Relaxed structures: Ti2Pd2InSb

One point defect at a time was put into Ti2Pd2InSb: Ti-on-Pd antisite; Pd-on-In antisite; Pd interstitial. The perfect cell has 24 atoms. Its lattice was held, and the atoms relaxed.

A neutral Ti-on-Pd antisite in Ti2Pd2InSb (Fdd2), 24-atom cell, spin-polarized, relaxed in r2SCAN:
24
Lattice="-3.0829 -3.0829 6.1908 3.0829 3.0829 6.1908 -6.1657 6.1657 0" pbc="T T T"
Sb -3.091 3.079 0.039
Pd -1.55 1.515 1.55
Pd -4.619 4.652 1.558
Ti -0.003 0.003 3.024
Ti -3.044 3.109 3.131
In 0.005 3.084 3.108
Sb -3.08 6.171 3.108
Pd -1.553 -1.503 4.63
Pd -4.623 7.669 4.631
Ti -4.623 1.495 4.656
Pd -1.53 4.67 4.66
Ti 0.011 3.075 6.14
Ti -6.215 3.119 6.174
In -3.074 3.094 6.199
Sb -6.156 6.173 6.159
Ti -3.059 -0.036 6.274
Ti -3.081 6.173 6.256
Pd -1.483 1.514 7.727
Pd -4.682 4.652 7.735
Ti -3.092 3.065 9.214
Ti -0.01 -0.007 9.315
Sb -0.002 3.076 9.266
In -3.089 6.163 9.291
In -0.013 -0.014 12.354

A neutral Ti-on-Pd antisite in Ti2Pd2InSb (Fdd2), 24-atom cell, spin-polarized, relaxed in PBEsol:
24
Lattice="-3.0624 -3.0624 6.147 3.0624 3.0624 6.147 -6.125 6.125 0" pbc="T T T"
Sb -3.062 3.064 0.032
Pd -1.546 1.504 1.54
Pd -4.585 4.615 1.548
Ti -0.004 0.002 3.005
Ti -3.02 3.085 3.108
In 0.005 3.065 3.083
Sb -3.057 6.127 3.083
Pd -1.544 -1.49 4.593
Ti -4.591 1.495 4.627
Pd -1.519 4.643 4.628
Pd -4.593 7.613 4.596
In 3.049 3.049 6.119
Ti -6.178 3.094 6.133
Ti 0.011 3.054 6.102
Sb -6.118 6.13 6.114
Ti -3.047 -0.032 6.22
In -3.053 3.071 6.157
Ti -3.06 6.132 6.206
Pd -1.469 1.506 7.674
Pd -4.653 4.619 7.678
Ti -0.009 -0.009 9.243
Ti -3.064 3.046 9.162
Sb -0.013 3.063 9.208
In -3.066 6.116 9.227

A neutral Pd-on-In antisite in Ti2Pd2InSb (Fdd2), 24-atom cell, spin-polarized, relaxed in r2SCAN:
24
Lattice="-3.0829 -3.0829 6.1908 3.0829 3.0829 6.1908 -6.1657 6.1657 0" pbc="T T T"
Pd -1.612 1.502 1.527
Pd -4.595 4.616 1.544
Ti -0.003 0.045 3.043
Sb -3.083 0 3.136
In -6.166 3.083 3.105
Ti -3.04 3.061 3.147
Pd -1.562 4.676 4.645
Pd -4.604 7.655 4.645
Pd -1.542 -1.504 4.661
Pd -4.624 1.504 4.661
Ti -6.166 3.083 6.14
Ti 0 3.083 6.057
Sb -6.165 0.005 6.192
In -9.242 3.084 6.192
In -3.089 3.082 6.192
Sb -6.167 6.161 6.192
Ti -3.083 6.166 6.231
Ti -3.083 0 6.352
Pd -1.471 1.581 7.718
Pd -4.653 4.633 7.735
Ti -3.079 3.038 9.234
Pd -3.083 0 9.26
Ti -0.043 0.022 9.338
Sb -6.166 3.083 9.251

A neutral Pd-on-In antisite in Ti2Pd2InSb (Fdd2), 24-atom cell, spin-polarized, relaxed in PBEsol:
24
Lattice="-3.0624 -3.0624 6.147 3.0624 3.0624 6.147 -6.125 6.125 0" pbc="T T T"
Pd -1.605 1.494 1.515
Pd -4.562 4.586 1.536
Ti -0.005 0.048 3.025
Sb -3.062 0 3.109
Ti -3.017 3.043 3.122
In -6.125 3.063 3.086
Pd -1.532 -1.489 4.628
Pd -4.593 1.489 4.628
Pd -1.548 4.647 4.611
Pd -4.577 7.603 4.611
Ti 0 3.062 6.008
Sb -6.126 0.006 6.149
In -9.18 3.063 6.147
Ti -6.125 3.063 6.102
In -3.07 3.062 6.147
Sb -6.124 6.119 6.149
Ti -3.063 6.125 6.19
Ti -3.062 0 6.301
Pd -1.457 1.568 7.662
Pd -4.626 4.602 7.683
Pd -3.062 0 9.193
Ti -3.057 3.015 9.172
Sb -6.125 3.063 9.191
Ti -0.045 0.02 9.269

A neutral Pd interstitial in Ti2Pd2InSb (Fdd2), 24-atom cell, relaxed in r2SCAN:
25
Lattice="-3.0829 -3.0829 6.1908 3.0829 3.0829 6.1908 -6.1657 6.1657 0" pbc="T T T"
Pd -1.579 1.528 1.52
Pd -4.584 4.625 1.588
Ti -0.044 0.035 3.011
Sb -3.075 -0.008 3.107
Ti -3.054 3.017 3.129
In -0.014 3.071 3.098
Pd -4.607 4.721 4.623
Pd -1.536 4.651 4.639
Pd -4.621 7.688 4.636
Pd -1.549 -1.514 4.653
Pd -4.629 1.467 4.653
Ti -0.001 3.071 6.138
Sb -0.07 0.065 6.229
Ti -6.193 3.032 6.165
In -3.05 3.033 6.206
Sb -0.014 6.155 6.2
In -3.074 9.237 6.189
Ti -3.089 -0.016 6.255
Ti -3.033 6.212 6.266
Pd -4.637 4.666 7.657
Pd -1.531 1.561 7.803
Ti -3.089 3.076 9.241
Sb -6.088 3.151 9.224
Ti -0.004 -0.003 9.335
In -3.117 6.116 9.277

A neutral Pd interstitial in Ti2Pd2InSb (Fdd2), 24-atom cell, relaxed in PBEsol:
25
Lattice="-3.0624 -3.0624 6.147 3.0624 3.0624 6.147 -6.125 6.125 0" pbc="T T T"
Pd -1.57 1.519 1.505
Pd -4.55 4.595 1.589
Ti -0.048 0.037 2.992
Sb -3.053 -0.006 3.088
Ti -3.03 2.994 3.103
In -0.014 3.05 3.08
Pd -1.534 -1.5 4.619
Pd -4.599 1.46 4.619
Pd -1.531 4.626 4.606
Pd -4.579 4.684 4.591
Pd -4.59 7.629 4.604
Ti -6.155 3.008 6.124
Ti -0.001 3.053 6.097
In -3.051 9.174 6.144
Ti -3.068 -0.015 6.209
Sb -0.072 0.07 6.184
In -3.024 3.008 6.164
Sb -0.016 6.118 6.156
Ti -3.009 6.174 6.218
Pd -4.613 4.633 7.589
Pd -1.517 1.551 7.753
Sb -6.044 3.135 9.158
Ti -3.069 3.057 9.179
In -3.103 6.069 9.206
Ti -0.003 -0.002 9.267
